Relaxed structures: Ni2ZnGe

In Ni2ZnGe, every Zn atom was replaced by Ag, In or Hg. Each began in the structure of Ni2ZnGe, and the atoms and the lattice relaxed within its symmetry.

Ni2ZnGe (Fm-3m), relaxed in RPBE (Quantum ESPRESSO):
{"group": "Fm-3m", "cell": {"a": 5.868}, "sites": [["Ge", "4b", 0, 0, 0.5], ["Ni", "8c", 0.25, 0.25, 0.25], ["Zn", "4a", 0, 0, 0]]}

Ni2AgGe (Fm-3m), unstable to distortion according to a learned potential, relaxed in RPBE (Quantum ESPRESSO):
{"group": "Fm-3m", "cell": {"a": 6.039}, "sites": [["Ag", "4a", 0, 0, 0], ["Ge", "4b", 0, 0, 0.5], ["Ni", "8c", 0.25, 0.25, 0.25]]}

Ni2AgGe (Fm-3m), unstable to distortion according to a learned potential, relaxed in r2SCAN (VASP):
{"group": "Fm-3m", "cell": {"a": 5.911}, "sites": [["Ag", "4a", 0, 0, 0], ["Ge", "4b", 0, 0, 0.5], ["Ni", "8c", 0.25, 0.25, 0.25]]}

Ni2InGe (Fm-3m), unstable to distortion according to a learned potential, relaxed in RPBE (Quantum ESPRESSO):
{"group": "Fm-3m", "cell": {"a": 6.198}, "sites": [["Ge", "4b", 0, 0, 0.5], ["In", "4a", 0, 0, 0], ["Ni", "8c", 0.25, 0.25, 0.25]]}

Ni2InGe (Fm-3m), unstable to distortion according to a learned potential, relaxed in r2SCAN (VASP):
{"group": "Fm-3m", "cell": {"a": 6.057}, "sites": [["Ge", "4b", 0, 0, 0.5], ["In", "4a", 0, 0, 0], ["Ni", "8c", 0.25, 0.25, 0.25]]}

Ni2HgGe (Fm-3m), unstable to distortion according to a learned potential, relaxed in RPBE (Quantum ESPRESSO):
{"group": "Fm-3m", "cell": {"a": 6.201}, "sites": [["Ge", "4b", 0, 0, 0.5], ["Hg", "4a", 0, 0, 0], ["Ni", "8c", 0.25, 0.25, 0.25]]}

Ni2HgGe (Fm-3m), unstable to distortion according to a learned potential, relaxed in r2SCAN (VASP):
{"group": "Fm-3m", "cell": {"a": 6.077}, "sites": [["Ge", "4b", 0, 0, 0.5], ["Hg", "4a", 0, 0, 0], ["Ni", "8c", 0.25, 0.25, 0.25]]}

Ni2AgGe (Fm-3m), held on the lattice of Ni2ZnGe, spin-polarized, relaxed in PBEsol (VASP):
{"group": "Fm-3m", "cell": {"a": 5.728}, "sites": [["Ag", "4a", 0, 0, 0], ["Ge", "4b", 0, 0, 0.5], ["Ni", "8c", 0.25, 0.25, 0.25]]}

Ni2AgGe (Fm-3m), held on the lattice of Ni2ZnGe, spin-polarized, relaxed in RPBE (Quantum ESPRESSO):
{"group": "Fm-3m", "cell": {"a": 5.868}, "sites": [["Ag", "4a", 0, 0, 0], ["Ge", "4b", 0, 0, 0.5], ["Ni", "8c", 0.25, 0.25, 0.25]]}

Ni2AgGe (Fm-3m), held on the lattice of Ni2ZnGe, spin-polarized, relaxed in r2SCAN (VASP):
{"group": "Fm-3m", "cell": {"a": 5.74}, "sites": [["Ag", "4a", 0, 0, 0], ["Ge", "4b", 0, 0, 0.5], ["Ni", "8c", 0.25, 0.25, 0.25]]}
